Relaxed structures: SnAs

Films of SnAs with (100) faces were cut to different thicknesses. Each has the bulk's composition, and bare surfaces. The in-plane lattice was held at the bulk's, and all atoms relaxed.

The (100) surface of SnAs (I4mm), 4.0 Å film, relaxed in r2SCAN (VASP):
4
Lattice="3.9668 0 0 0 6.3624 0 0 0 14.9792" pbc="T T F"
As 1.983 0.446 6.554
Sn 1.983 3.204 6.749
Sn 0 0.023 8.23
As 0 3.627 8.425

The (100) surface of SnAs (I4mm), 4.0 Å film, relaxed in PBEsol (VASP):
4
Lattice="3.9648 0 0 0 6.1365 0 0 0 14.9792" pbc="T T F"
As 1.982 0.268 6.451
Sn 1.982 3.252 6.773
Sn 0 0.184 8.207
As 0 3.337 8.529

The (100) surface of SnAs (I4mm), 5.9 Å film, relaxed in r2SCAN (VASP):
6
Lattice="3.9668 0 0 0 6.3624 0 0 0 16.9585" pbc="T T F"
Sn 1.983 3.141 6.59
As 1.983 0.462 6.658
Sn 0 0.019 8.479
As 0 3.724 8.479
As 1.983 0.462 10.301
Sn 1.983 3.141 10.369

The (100) surface of SnAs (I4mm), 5.9 Å film, relaxed in PBEsol (VASP):
6
Lattice="3.9648 0 0 0 6.1365 0 0 0 16.9585" pbc="T T F"
As 1.982 0.374 6.615
Sn 1.982 3.081 6.597
Sn 0 0.084 8.479
As 0 3.568 8.479
As 1.982 0.374 10.344
Sn 1.982 3.081 10.362

The (100) surface of SnAs (I4mm), 7.9 Å film, relaxed in r2SCAN (VASP):
8
Lattice="3.9668 0 0 0 6.3624 0 0 0 18.9377" pbc="T T F"
Sn 1.983 3.207 6.583
As 1.983 0.508 6.653
Sn 0 6.298 8.325
As 0 3.65 8.485
As 1.983 0.469 10.453
Sn 1.983 3.116 10.612
As 0 3.689 12.285
Sn 0 0.026 12.355

The (100) surface of SnAs (I4mm), 7.9 Å film, relaxed in PBEsol (VASP):
8
Lattice="3.9648 0 0 0 6.1365 0 0 0 18.9377" pbc="T T F"
Sn 1.982 3.197 6.547
As 1.982 0.432 6.631
Sn 0 6.112 8.356
As 0 3.437 8.487
As 1.982 0.369 10.451
Sn 1.982 3.044 10.581
As 0 3.5 12.307
Sn 0 0.129 12.391

The (100) surface of SnAs (I4mm), 9.9 Å film, relaxed in r2SCAN (VASP):
10
Lattice="3.9668 0 0 0 6.3624 0 0 0 20.917" pbc="T T F"
Sn 1.983 3.178 6.541
As 1.983 0.45 6.639
As 0 3.683 8.385
Sn 0 6.348 8.359
As 1.983 0.471 10.458
Sn 1.983 3.186 10.458
As 0 3.683 12.532
Sn 0 6.348 12.558
As 1.983 0.45 14.277
Sn 1.983 3.178 14.376

The (100) surface of SnAs (I4mm), 9.9 Å film, relaxed in PBEsol (VASP):
10
Lattice="3.9648 0 0 0 6.1365 0 0 0 20.917" pbc="T T F"
As 1.982 0.34 6.562
Sn 1.982 3.129 6.552
Sn 0 0.065 8.357
As 0 3.509 8.417
As 1.982 0.393 10.458
Sn 1.982 3.122 10.458
As 0 3.509 12.5
Sn 0 0.065 12.56
As 1.982 0.34 14.355
Sn 1.982 3.129 14.365
